Pb2Cd3STe4 (R3m)

Pb2Cd3STe4 was derived from Mg2Cd3STe4 (R3m; itself made from Cd5STe4 by substitution) by replacing Mg by Pb.

Our DFT code relaxed the cell in HSE06, with our DFT code's soft PAW datasets, plane waves to 420 eV, Gaussian smearing of 0.02 eV, and energies, forces and stresses corrected to twice the k-points along each axis by r2SCAN's change. A copy was also relaxed with r2SCAN (our DFT code) and the machine-learned potential PET-OMAD-S.

Computing times, on virtual CPUs of a shared AMD EPYC server
Method | k-points | One run
HSE06 (our DFT code) | 4×4×4 | 1.8 min on 6 CPUs
r2SCAN (our DFT code) | 6×6×6 | 2.1 min on 1 CPU
rMS-RPBEl (VASP) | 6×6×6 | not given
DSH (our DFT code) | 3×3×3 | 96 s on 2 CPUs
G0W0@r2SCAN (VASP) | 3×3×3 | not given
PET-OMAD-S | n/a | under 1 s on 1 CPU
One run is the wall time to compute the 10-atom cell from scratch, at fixed geometry with those k-points, plus any analysis of its bands, orbitals and charges, which differs between methods. One run of DSH (our DFT code) leaves out the run for its permittivity. Semilocal runs correct the energies, forces and stresses of HSE06 (our DFT code) for a coarse k-mesh, and a single run's time leaves them out.

A machine-learned potential finds that this structure, once disturbed, distorts and gains at least 46 meV per atom. Spin-orbit coupling is left out of the properties listed below, though the crystal holds Pb and Te. The formation energy's elemental references include the S8 molecule. The HSE06 k-mesh is coarse, which can put its gap about 0.05 eV off.

The crystal is trigonal (R3m). Its primitive cell in extended XYZ format, in Å:
10
Lattice="-4.6772 0 0 2.3386 -4.0506 0 2.3386 1.3502 19.9504" pbc="T T T"
Pb 2.339 -1.35 16.153
Pb -2.339 -1.35 3.875
S 0 -2.7 16.974
Cd 0 -2.7 19.548
Cd 0 0 11.996
Cd 0 -2.7 8.253
Te 2.339 -1.35 12.912
Te 0 0 9.124
Te 0 -2.7 5.368
Te -2.339 -1.35 0.537

At 0 K, HSE06 finds a vibration that is very soft or unstable.

Band gap (eV): HSE06 gives 1.59, r2SCAN gives 1.25
Formation energy (eV/atom): HSE06 gives −0.472, r2SCAN gives −0.475, PET-OMAD-S gives −0.304
Volume per atom (Å³): HSE06 gives 37.80, r2SCAN gives 37.68, PET-OMAD-S gives 36.52
Harmonic-mean electron mass (m_e): r2SCAN gives 0.213

In HSE06 the gap is indirect. Local-orbital rev-vdW-DF2 in the program CP2K disagrees on the band gap, giving 0.81 eV. PBEsol in our DFT code disagrees on the band gap, giving 0.84 eV. mBJ in the program VASP has no result, as it failed a test of convergence.